Relaxed structures: BaMg6Ag4

Shear strain was applied to BaMg6Ag4 between [11-20] and [0001]. The strain is the decrease of the right angle between them, in hundredths of a radian. Indices refer to the conventional cell of the ordered crystal (P-6m2). Only the atoms relaxed in the strained cells.

BaMg6Ag4 (P-6m2), relaxed in PBEsol (VASP):
{"group": "P-6m2", "cell": {"a": 7.89, "c": 4.53}, "sites": [["Ag", "1c", "1/3", "2/3", 0], ["Ag", "3k", 0.4188, 0.2094, 0.5], ["Ba", "1a", 0, 0, 0], ["Mg", "3j", 0.5329, 0.0659, 0], ["Mg", "3k", 0.2037, 0.4075, 0.5]]}

BaMg6Ag4 (P-6m2), relaxed in vdW-DF-cx (SIESTA):
{"group": "P-6m2", "cell": {"a": 7.903, "c": 4.544}, "sites": [["Ag", "1c", "1/3", "2/3", 0], ["Ag", "3k", 0.4178, 0.2089, 0.5], ["Ba", "1a", 0, 0, 0], ["Mg", "3j", 0.5332, 0.0663, 0], ["Mg", "3k", 0.2037, 0.4074, 0.5]]}

BaMg6Ag4 (P-6m2), +2.25% shear strain between [11-20] and [0001], relaxed in r2SCAN (VASP):
{"group": "C2", "cell": {"a": 7.915, "b": 13.708, "c": 4.603, "beta": 91.29}, "sites": [["Ag", "2a", 0, 0.3332, 0], ["Ag", "2b", 0, 0.7913, 0.5], ["Ag", "4c", 0.1868, 0.6044, 0.5007], ["Ba", "2a", 0, 0.0001, 0], ["Mg", "2a", 0, 0.533, 0], ["Mg", "2b", 0, 0.2055, 0.5], ["Mg", "4c", 0.1918, 0.3973, 0.4997], ["Mg", "4c", 0.2004, 0.7335, 0.0013]]}

BaMg6Ag4 (P-6m2), +2.25% shear strain between [11-20] and [0001], relaxed in PBEsol (VASP):
{"group": "C2", "cell": {"a": 7.89, "b": 13.665, "c": 4.53, "beta": 91.29}, "sites": [["Ag", "2a", 0, 0.3332, 0], ["Ag", "2b", 0, 0.7907, 0.5], ["Ag", "4c", 0.1858, 0.6048, 0.5016], ["Ba", "2a", 0, 0.0001, 0], ["Mg", "2a", 0, 0.5328, 0], ["Mg", "2b", 0, 0.2037, 0.5], ["Mg", "4c", 0.1944, 0.3981, 0.5], ["Mg", "4c", 0.2005, 0.7335, 0.0018]]}

BaMg6Ag4 (P-6m2), +2.25% shear strain between [11-20] and [0001], relaxed in vdW-DF-cx (SIESTA):
{"group": "C2", "cell": {"a": 7.902, "b": 13.685, "c": 4.545, "beta": 91.29}, "sites": [["Ag", "2a", 0, 0.3332, 0], ["Ag", "2b", 0, 0.7912, 0.5], ["Ag", "4c", 0.1865, 0.6045, 0.5011], ["Ba", "2a", 0, 0.0001, 0], ["Mg", "2a", 0, 0.5331, 0], ["Mg", "2b", 0, 0.2036, 0.5], ["Mg", "4c", 0.1944, 0.3981, 0.5001], ["Mg", "4c", 0.2003, 0.7334, 0.0012]]}

BaMg6Ag4 (P-6m2), +4.5% shear strain between [11-20] and [0001], relaxed in r2SCAN (VASP):
{"group": "C2", "cell": {"a": 7.916, "b": 13.708, "c": 4.604, "beta": 92.58}, "sites": [["Ag", "2a", 0, 0.3328, 0], ["Ag", "2b", 0, 0.7916, 0.5], ["Ag", "4c", 0.1865, 0.6046, 0.5016], ["Ba", "2a", 0, 0.0003, 0], ["Mg", "2a", 0, 0.5327, 0], ["Mg", "2b", 0, 0.2054, 0.5], ["Mg", "4c", 0.1918, 0.3973, 0.4995], ["Mg", "4c", 0.2001, 0.7334, 0.0027]]}

BaMg6Ag4 (P-6m2), +4.5% shear strain between [11-20] and [0001], relaxed in PBEsol (VASP):
{"group": "C2", "cell": {"a": 7.892, "b": 13.665, "c": 4.531, "beta": 92.58}, "sites": [["Ag", "2a", 0, 0.3327, 0], ["Ag", "2b", 0, 0.791, 0.5], ["Ag", "4c", 0.1855, 0.605, 0.5032], ["Ba", "2a", 0, 0.0003, 0], ["Mg", "2a", 0, 0.5325, 0], ["Mg", "2b", 0, 0.2036, 0.5], ["Mg", "4c", 0.1944, 0.3982, 0.5001], ["Mg", "4c", 0.2003, 0.7335, 0.0037]]}

BaMg6Ag4 (P-6m2), +4.5% shear strain between [11-20] and [0001], relaxed in vdW-DF-cx (SIESTA):
{"group": "C2", "cell": {"a": 7.903, "b": 13.685, "c": 4.546, "beta": 92.58}, "sites": [["Ag", "2a", 0, 0.3327, 0], ["Ag", "2b", 0, 0.7916, 0.5], ["Ag", "4c", 0.1861, 0.6048, 0.5031], ["Ba", "2a", 0, 0.0003, 0], ["Mg", "2a", 0, 0.5328, 0], ["Mg", "2b", 0, 0.2034, 0.5], ["Mg", "4c", 0.1945, 0.3981, 0.5006], ["Mg", "4c", 0.2, 0.7333, 0.003]]}

BaMg6Ag4 (P-6m2), +6.75% shear strain between [11-20] and [0001], relaxed in r2SCAN (VASP):
{"group": "C2", "cell": {"a": 7.919, "b": 13.708, "c": 4.606, "beta": 93.87}, "sites": [["Ag", "2a", 0, 0.3321, 0], ["Ag", "2b", 0, 0.792, 0.5], ["Ag", "4c", 0.186, 0.605, 0.5027], ["Ba", "2a", 0, 0.0006, 0], ["Mg", "2a", 0, 0.5322, 0], ["Mg", "2b", 0, 0.2052, 0.5], ["Mg", "4c", 0.1918, 0.3972, 0.4994], ["Mg", "4c", 0.1997, 0.7334, 0.0042]]}

BaMg6Ag4 (P-6m2), +6.75% shear strain between [11-20] and [0001], relaxed in PBEsol (VASP):
{"group": "C2", "cell": {"a": 7.894, "b": 13.665, "c": 4.533, "beta": 93.87}, "sites": [["Ag", "2a", 0, 0.332, 0], ["Ag", "2b", 0, 0.7916, 0.5], ["Ag", "4c", 0.185, 0.6053, 0.5049], ["Ba", "2a", 0, 0.0006, 0], ["Mg", "2a", 0, 0.5321, 0], ["Mg", "2b", 0, 0.2033, 0.5], ["Mg", "4c", 0.1944, 0.3982, 0.5003], ["Mg", "4c", 0.1998, 0.7334, 0.0055]]}

BaMg6Ag4 (P-6m2), +6.75% shear strain between [11-20] and [0001], relaxed in vdW-DF-cx (SIESTA):
{"group": "C2", "cell": {"a": 7.906, "b": 13.685, "c": 4.547, "beta": 93.87}, "sites": [["Ag", "2a", 0, 0.3319, 0], ["Ag", "2b", 0, 0.7922, 0.5], ["Ag", "4c", 0.1856, 0.6051, 0.5049], ["Ba", "2a", 0, 0.0006, 0], ["Mg", "2a", 0, 0.5323, 0], ["Mg", "2b", 0, 0.2032, 0.5], ["Mg", "4c", 0.1945, 0.3981, 0.5009], ["Mg", "4c", 0.1996, 0.7333, 0.005]]}
